Trigonal MnCoNi6 from first principles

The starting structure is that of Ni3Fe (Fm-3m), with Fe replaced by equal parts of Mn and Co in one ordered arrangement.

The geometry is from PBEsol (VASP, 500 eV cutoff) under symmetry constraints. Values from the machine-learned potential MACE-MPA-0 follow a separate relaxation.

Computing times, on virtual CPUs of a shared server
Method | k-points | One run
PBEsol (VASP) | 10×10×10 | 2.7 min on 16 CPUs
MACE-MPA-0 | n/a | under 1 s on 1 CPU
One run is the wall time to compute the 8-atom cell from scratch, at fixed geometry with those k-points, plus any analysis of its bands, orbitals and charges, which differs between methods.

A machine-learned potential finds that this structure, once disturbed, distorts and gains at least 97 meV per atom. The density of states is a broadened average over interpolated bands, and can be 20% or more from the value at the Fermi level itself. The formation energy's elemental references include antiferromagnetic fcc Mn. The spins were started parallel, and another order may lie lower.

Trigonal, R-3m (No. 166, hexagonal axes), with a = 3.929 Å, c = 19.233 Å
Mn 3b (0, 0, 1/2)
Co 3a (0, 0, 0)
Ni 6c (0, 0, 0.1242), 6c (0, 0, 0.3746), 6c (0, 0, 0.2504)

Property | Method and value
Formation energy (eV/atom) | PBEsol gives 0.078, MACE-MPA-0 gives 0.050
Spin moment per atom (μB) | PBEsol gives 1.00
Volume per atom (Å³) | PBEsol gives 10.71, MACE-MPA-0 gives 11.24
Density of states at E_F (states/eV per atom) | PBEsol gives 1.36

It has no band gap in PBEsol, and the states at the Fermi level are mainly Ni d.

At 0 K, MACE-MPA-0 finds it unstable against strain. In PBEsol it is unstable against its elements.